Relaxed structures: Hf3Zr2C2N3

One point defect at a time was put into Hf3Zr2C2N3: C vacancy (next to 5 Hf and 1 Zr); Hf vacancy (site 1 of 3); Hf vacancy (site 3 of 3). The perfect cell has 30 atoms. Its lattice was held, and the atoms relaxed.

A neutral C vacancy (next to 5 Hf and 1 Zr) in Hf3Zr2C2N3 (Cm), 30-atom cell, relaxed in PBE (VASP):
29
Lattice="5.3994 -4.8869 -0.0059 5.3994 4.8869 -0.0059 -3.9344 0 6.9554" pbc="T T T"
N 3.894 -3.258 0.742
N 3.888 0.022 0.765
N 3.888 3.236 0.765
Hf 2.406 1.629 1.321
Hf 2.433 -1.628 1.383
Hf 7.832 -0.001 1.377
N 6.385 -1.629 2.109
N 0.985 0 2.115
N 6.383 1.629 2.089
Hf 4.945 -0.064 2.749
Hf 4.945 3.322 2.749
Hf 4.884 -3.258 2.782
C 3.435 -1.61 3.444
C 3.435 4.868 3.444
Hf 1.998 -3.258 4.184
Hf 1.934 -0.063 4.206
Hf 1.934 3.321 4.206
N 0.518 -1.62 4.792
N 5.918 -0.009 4.786
N 0.518 1.629 4.799
Zr 4.405 -1.619 5.57
Zr -0.995 -0.01 5.576
Zr 4.439 1.629 5.625
C 2.931 -3.258 6.268
C 2.94 0.01 6.256
C 2.94 3.248 6.256
Zr 1.466 -1.602 6.933
Zr 1.476 1.629 6.919
Zr 1.466 4.86 6.933

A neutral Hf vacancy (site 1 of 3) in Hf3Zr2C2N3 (Cm), 30-atom cell, relaxed in PBE (VASP):
29
Lattice="5.3994 -4.8869 -0.0059 5.3994 4.8869 -0.0059 -3.9344 0 6.9554" pbc="T T T"
N 3.899 -3.267 0.731
N 3.893 0 0.745
N 3.899 3.267 0.731
Hf 2.461 -1.61 1.421
Hf 7.879 0 1.414
Hf 2.461 1.61 1.421
N 0.949 0 1.962
N 6.402 -1.649 2.099
N 6.402 1.649 2.099
Hf 4.975 -3.295 2.835
Hf 4.847 0 2.805
Hf 4.975 3.295 2.835
C 3.504 -1.695 3.41
C 3.504 1.695 3.41
C -1.939 0 3.461
Hf 1.98 -3.202 4.16
Hf 1.98 3.202 4.16
N 5.886 0 4.801
N 0.434 -1.723 4.871
N 0.434 1.723 4.871
Zr 4.325 -1.589 5.527
Zr 4.325 1.589 5.527
Zr -0.961 0 5.551
C 2.925 -3.251 6.247
C 2.925 3.251 6.247
C 2.942 0 6.385
Zr 1.455 -1.614 6.895
Zr 6.857 0 6.897
Zr 1.455 1.614 6.895

A neutral Hf vacancy (site 3 of 3) in Hf3Zr2C2N3 (Cm), 30-atom cell, relaxed in PBE (VASP):
29
Lattice="5.3994 -4.8869 -0.0059 5.3994 4.8869 -0.0059 -3.9344 0 6.9554" pbc="T T T"
Zr 5.486 -1.668 0.018
Zr 0.086 0.039 0.024
Zr 5.359 1.629 0.01
N 3.911 -3.258 0.746
N 3.98 -0.107 0.697
N 3.98 3.365 0.697
Hf 2.457 -1.553 1.387
Hf 7.856 -0.076 1.381
N 6.304 -1.525 2.129
N 0.904 -0.104 2.135
N 6.365 1.629 2.086
Hf 4.944 -3.258 2.761
Hf 4.819 0.036 2.753
Hf 4.819 3.222 2.753
C 3.434 -1.621 3.437
C 8.833 -0.008 3.432
C 3.448 1.629 3.545
Hf 1.96 -3.258 4.133
Hf 1.963 0.015 4.132
Hf 1.963 3.243 4.132
N 0.51 -1.636 4.827
N 5.91 0.007 4.821
N 0.514 1.629 4.818
Zr 4.412 -1.646 5.588
Zr -0.988 0.017 5.594
Zr 4.409 1.629 5.587
C 2.915 -3.258 6.157
C 2.933 -0.008 6.278
C 2.933 3.266 6.278
